Relaxed structures: Ca3InNSb2

One point defect at a time was put into Ca3InNSb2: In vacancy; Sb-on-In antisite. The perfect cell has 35 atoms. Its lattice was held, and the atoms relaxed.

A neutral In vacancy in Ca3InNSb2 (Immm), 35-atom cell, relaxed in r2SCAN:
{"group": "C2/m", "cell": {"a": 14.63, "b": 15.924, "c": 10.37, "beta": 134.03}, "sites": [["Ca", "2b", 0, 0.5, 0], ["Ca", "4h", 0, 0.3425, 0.5], ["Ca", "4i", 0.0981, 0, 0.3868], ["Ca", "4i", 0.2054, 0.5, 0.805], ["Ca", "8j", 0.0988, 0.1509, 0.9028], ["Ca", "8j", 0.2018, 0.3425, 0.3032], ["In", "4i", 0.0987, 0.5, 0.4008], ["In", "4i", 0.1968, 0, 0.787], ["N", "2d", 0, 0.5, 0.5], ["N", "4i", 0.1125, 0, 0.889], ["N", "4i", 0.2028, 0.5, 0.3015], ["Sb", "4h", 0, 0.1413, 0.5], ["Sb", "8j", 0.0955, 0.3574, 0.8954], ["Sb", "8j", 0.2076, 0.1419, 0.3102]]}

A neutral In vacancy in Ca3InNSb2 (Immm), 35-atom cell, relaxed in PBEsol:
{"group": "C2/m", "cell": {"a": 14.518, "b": 15.761, "c": 10.289, "beta": 134.09}, "sites": [["Ca", "2c", 0, 0, 0.5], ["Ca", "4g", 0, 0.1573, 0], ["Ca", "4i", 0.0985, 0.5, 0.8878], ["Ca", "4i", 0.2055, 0, 0.304], ["Ca", "8j", 0.0984, 0.349, 0.403], ["Ca", "8j", 0.2017, 0.1571, 0.8027], ["In", "4i", 0.0982, 0, 0.8997], ["In", "4i", 0.1973, 0.5, 0.2895], ["N", "2a", 0, 0, 0], ["N", "4i", 0.1109, 0.5, 0.3906], ["N", "4i", 0.2027, 0, 0.8013], ["Sb", "4g", 0, 0.3588, 0], ["Sb", "8j", 0.0964, 0.1427, 0.3965], ["Sb", "8j", 0.2079, 0.3575, 0.8108]]}

A neutral Sb-on-In antisite in Ca3InNSb2 (Immm), 35-atom cell, relaxed in r2SCAN:
{"group": "C2/m", "cell": {"a": 14.63, "b": 15.924, "c": 10.37, "beta": 134.03}, "sites": [["Ca", "2b", 0, 0.5, 0], ["Ca", "4h", 0, 0.3434, 0.5], ["Ca", "4i", 0.0995, 0, 0.4016], ["Ca", "4i", 0.1984, 0.5, 0.7996], ["Ca", "8j", 0.1011, 0.1573, 0.8987], ["Ca", "8j", 0.2001, 0.3438, 0.2993], ["In", "4i", 0.1007, 0.5, 0.4009], ["In", "4i", 0.2007, 0, 0.7997], ["N", "2d", 0, 0.5, 0.5], ["N", "4i", 0.1019, 0, 0.8985], ["N", "4i", 0.2004, 0.5, 0.2998], ["Sb", "2a", 0, 0, 0], ["Sb", "4h", 0, 0.141, 0.5], ["Sb", "8j", 0.0986, 0.3597, 0.8984], ["Sb", "8j", 0.2015, 0.1414, 0.3024]]}

A neutral Sb-on-In antisite in Ca3InNSb2 (Immm), 35-atom cell, relaxed in PBEsol:
{"group": "C2/m", "cell": {"a": 14.518, "b": 15.761, "c": 10.289, "beta": 134.09}, "sites": [["Ca", "2c", 0, 0, 0.5], ["Ca", "4g", 0, 0.1564, 0], ["Ca", "4i", 0.0994, 0.5, 0.9018], ["Ca", "4i", 0.1983, 0, 0.2995], ["Ca", "8j", 0.1012, 0.3428, 0.3989], ["Ca", "8j", 0.2001, 0.156, 0.7994], ["In", "4i", 0.101, 0, 0.9011], ["In", "4i", 0.2006, 0.5, 0.2999], ["N", "2a", 0, 0, 0], ["N", "4i", 0.1015, 0.5, 0.399], ["N", "4i", 0.2005, 0, 0.7997], ["Sb", "2d", 0, 0.5, 0.5], ["Sb", "4g", 0, 0.3586, 0], ["Sb", "8j", 0.0988, 0.1407, 0.3988], ["Sb", "8j", 0.2009, 0.3582, 0.8015]]}
